Trigonal Lu3C2 from first principles

Lu3C2 was derived from Y3C2 (P-3m1) by replacing Y by Lu.

Method
We optimised the atoms and lattice with plane-wave r2SCAN in our DFT code, keeping the symmetry. For comparison we relaxed it with PBEsol (our DFT code).

Computing times, on virtual CPUs of a shared AMD EPYC server
Method | k-points | One run
r2SCAN (our DFT code) | 13×13×4 | 38 s on 1 CPU
PBEsol (our DFT code) | 13×13×4 | 31 s on 1 CPU
r2SCAN+SOC (our DFT code) | 13×13×4 | 1.8 min on 2 CPUs
MS-B86bl (VASP) | 13×13×4 | not given
HSE06 (our DFT code) | 11×11×3 | 40 s on 4 CPUs
One run is the wall time to compute the 5-atom cell from scratch, at fixed geometry with those k-points, plus any analysis of its bands, orbitals and charges, which differs between methods.

The formation energy's elemental references include diamond-cubic C. The plasma energy is the unscreened one, from the bands' slopes on the Fermi surface, which was sampled on a fine grid of its own, and not on the k-mesh. It is not the plasmon's energy, which is shifted by transitions between bands. Among metals that have been measured, Drude fits to optical data mostly come within 10% of such values for simple and noble metals. They are up to about 40% lower for transition metals and their compounds, and lower still for strongly correlated ones. The mean over directions is a root mean square, and can be far from the value in any one direction: here the values in the basal plane and along c differ by a factor of up to 2.8. The product ρλ of resistivity and mean free path follows from the Fermi surface alone, which was sampled on a fine grid of its own, and not on the k-mesh. It assumes one mean free path λ for all electrons, and gives neither ρ nor λ by itself. The smaller it is, the less resistivity a thin film's or wire's surfaces add. As a guide to real films it is rough: among metals that have been measured, fits to resistivity against thickness match it for some, and are larger for most, at times tenfold. The mean over directions is a harmonic one, and can be far from the value in any one direction: here the values in the basal plane and along c differ by a factor of up to 6.6.

Properties
Method | Formation energy (eV/atom) | Volume per atom (Å³) | Drude plasma energy (mean over directions), in eV | Resistivity times mean free path, ρλ (mean over directions), in 10⁻¹⁶ Ω m²
r2SCAN | −0.560 | 18.97 | 2.07 | 33.7
PBEsol | −0.386 | 18.22 | 2.26 | 25.6

It has no band gap in r2SCAN, and the states at the Fermi level are mainly Lu d and C p. It has none in HSE06 either.

Stability
At 0 K, PBEsol finds an imaginary vibration in a supercell of 160 atoms, which may only come from too few k-points, though PBEsol in the program VASP finds no imaginary vibration at the zone centre.

Structure
data_Lu3C2
_symmetry_space_group_name_H-M 'P-3m1'
_symmetry_Int_Tables_number 164
_cell_length_a 3.513
_cell_length_b 3.513
_cell_length_c 8.873
_cell_angle_alpha 90
_cell_angle_beta 90
_cell_angle_gamma 120
loop_
_atom_site_label
_atom_site_fract_x
_atom_site_fract_y
_atom_site_fract_z
C1 0.6667 0.3333 0.1725
Lu1 0 0 0
Lu2 0.3333 0.6667 0.2962